Relaxed structures: SnPtS4

Biaxial strain was applied to SnPtS4 in the (100) plane. Positive strain is tensile. Indices refer to the conventional cell of the ordered crystal (C2/m). On the hexagonal axes of the simpler crystal in which Sn and Pt aren't told apart, (100) is of the type {0001}. The atoms and the rest of the lattice relaxed, so that the only stress is the imposed one.

SnPtS4 (C2/m), relaxed in LDA (SIESTA):
{"group": "C2/m", "cell": {"a": 12.19, "b": 3.601, "c": 6.239, "beta": 120.54}, "sites": [["Pt", "2d", 0, 0.5, 0.5], ["S", "4i", 0.1245, 0, 0.4787], ["S", "4i", 0.1318, 0.5, 0.941], ["Sn", "2a", 0, 0, 0]]}

SnPtS4 (C2/m), -2% biaxial strain in the (100) plane, relaxed in PBE+D3(BJ) (VASP):
{"group": "C2/m", "cell": {"a": 12.682, "b": 3.542, "c": 6.131, "beta": 118.56}, "sites": [["Pt", "2d", 0, 0.5, 0.5], ["S", "4i", 0.12, 0, 0.4718], ["S", "4i", 0.1276, 0.5, 0.9391], ["Sn", "2a", 0, 0, 0]]}

SnPtS4 (C2/m), -2% biaxial strain in the (100) plane, relaxed in LDA (SIESTA):
{"group": "C2/m", "cell": {"a": 12.406, "b": 3.529, "c": 6.115, "beta": 119.18}, "sites": [["Pt", "2d", 0, 0.5, 0.5], ["S", "4i", 0.1234, 0, 0.476], ["S", "4i", 0.131, 0.5, 0.941], ["Sn", "2a", 0, 0, 0]]}

SnPtS4 (C2/m), -1% biaxial strain in the (100) plane, relaxed in PBE+D3(BJ) (VASP):
{"group": "C2/m", "cell": {"a": 12.579, "b": 3.579, "c": 6.194, "beta": 119.03}, "sites": [["Pt", "2d", 0, 0.5, 0.5], ["S", "4i", 0.1201, 0, 0.4721], ["S", "4i", 0.1276, 0.5, 0.9381], ["Sn", "2a", 0, 0, 0]]}

SnPtS4 (C2/m), -1% biaxial strain in the (100) plane, relaxed in LDA (SIESTA):
{"group": "C2/m", "cell": {"a": 12.3, "b": 3.565, "c": 6.178, "beta": 119.84}, "sites": [["Pt", "2d", 0, 0.5, 0.5], ["S", "4i", 0.1238, 0, 0.4772], ["S", "4i", 0.1313, 0.5, 0.9409], ["Sn", "2a", 0, 0, 0]]}

SnPtS4 (C2/m), +1% biaxial strain in the (100) plane, relaxed in PBE+D3(BJ) (VASP):
{"group": "C2/m", "cell": {"a": 12.376, "b": 3.651, "c": 6.319, "beta": 120.24}, "sites": [["Pt", "2d", 0, 0.5, 0.5], ["S", "4i", 0.1208, 0, 0.4741], ["S", "4i", 0.1279, 0.5, 0.9374], ["Sn", "2a", 0, 0, 0]]}

SnPtS4 (C2/m), +1% biaxial strain in the (100) plane, relaxed in LDA (SIESTA):
{"group": "C2/m", "cell": {"a": 12.066, "b": 3.637, "c": 6.303, "beta": 121.24}, "sites": [["Pt", "2d", 0, 0.5, 0.5], ["S", "4i", 0.1254, 0, 0.4802], ["S", "4i", 0.1323, 0.5, 0.941], ["Sn", "2a", 0, 0, 0]]}

SnPtS4 (C2/m), +2% biaxial strain in the (100) plane, relaxed in PBE+D3(BJ) (VASP):
{"group": "C2/m", "cell": {"a": 12.262, "b": 3.687, "c": 6.381, "beta": 120.87}, "sites": [["Pt", "2d", 0, 0.5, 0.5], ["S", "4i", 0.1215, 0, 0.4752], ["S", "4i", 0.1281, 0.5, 0.9371], ["Sn", "2a", 0, 0, 0]]}

SnPtS4 (C2/m), +2% biaxial strain in the (100) plane, relaxed in LDA (SIESTA):
{"group": "C2/m", "cell": {"a": 11.922, "b": 3.673, "c": 6.365, "beta": 122.16}, "sites": [["Pt", "2d", 0, 0.5, 0.5], ["S", "4i", 0.1269, 0, 0.4826], ["S", "4i", 0.1333, 0.5, 0.9419], ["Sn", "2a", 0, 0, 0]]}

SnPtS4 (C2/m), +2% biaxial strain in the (100) plane, other dimensions held, relaxed in PBE+D3(BJ) (VASP):
{"group": "C2/m", "cell": {"a": 12.542, "b": 3.687, "c": 6.381, "beta": 120.12}, "sites": [["Pt", "2d", 0, 0.5, 0.5], ["S", "4i", 0.1178, 0, 0.4719], ["S", "4i", 0.1252, 0.5, 0.934], ["Sn", "2a", 0, 0, 0]]}

SnPtS4 (C2/m), +2% biaxial strain in the (100) plane, other dimensions held, relaxed in LDA (SIESTA):
{"group": "C2/m", "cell": {"a": 12.248, "b": 3.673, "c": 6.365, "beta": 120.96}, "sites": [["Pt", "2d", 0, 0.5, 0.5], ["S", "4i", 0.1219, 0, 0.4774], ["S", "4i", 0.1292, 0.5, 0.9367], ["Sn", "2a", 0, 0, 0]]}
